Crystal record: Ir4CuPd3 (Fmm2)

Ir4CuPd3 was derived from IrNi (Pmmn) by replacing 25% of the Ni by Cu in an ordered pattern, then replacing Ni by Pd.

Method
The geometry is from r2SCAN (VASP, 500 eV cutoff) under symmetry constraints. Values from PBEsol (VASP), the machine-learned potential PET-OMat-S and BEEF-vdW (VASP) follow a separate relaxation.

Computing times, on virtual CPUs of a shared Intel Xeon server
Method | k-points | One run
r2SCAN (VASP) | 9×9×9 | 4.5 min on 16 CPUs
PBEsol (VASP) | 9×9×9 | 2.7 min on 4 CPUs
BEEF-vdW (VASP) | 9×9×9 | 3.4 min on 8 CPUs
PET-OMat-S | n/a | under 1 s on 1 CPU
One run is the wall time to compute the 8-atom cell from scratch, at fixed geometry with those k-points, plus any analysis of its bands, orbitals and charges, which differs between methods.

BEEF-vdW is a GGA with nonlocal correlation for dispersion forces, fitted with surface chemistry in mind. The density of states is a broadened average over interpolated bands, and can be 20% or more from the value at the Fermi level itself.

Structure
data_Ir4CuPd3
_symmetry_space_group_name_H-M 'Fmm2'
_symmetry_Int_Tables_number 42
_cell_length_a 5.433
_cell_length_b 8.804
_cell_length_c 9.527
_cell_angle_alpha 90
_cell_angle_beta 90
_cell_angle_gamma 90
loop_
_atom_site_label
_atom_site_fract_x
_atom_site_fract_y
_atom_site_fract_z
Cu1 0 0 0.0389
Pd1 0 0 0.5415
Pd2 0.25 0.25 0.4605
Ir1 0 0.2485 0.2121
Ir2 0.2498 0 0.2873

Properties
Property | r2SCAN | PBEsol | PET-OMat-S | BEEF-vdW
Formation energy (eV/atom) | 0.101 | 0.097 | 0.087 | 0.107
Volume per atom (Å³) | 14.24 | 13.95 | 14.50 | 14.74
Bulk modulus (GPa) | n/a | n/a | 246 | n/a
Density of states at E_F (states/eV per atom) | 1.17 | 1.19 | n/a | 1.32

It has no band gap in r2SCAN, and the states at the Fermi level are mainly Ir d and Pd d.

Stability
At 0 K, PET-OMat-S finds no imaginary vibration in a supercell of 64 atoms. In r2SCAN it is unstable against its elements.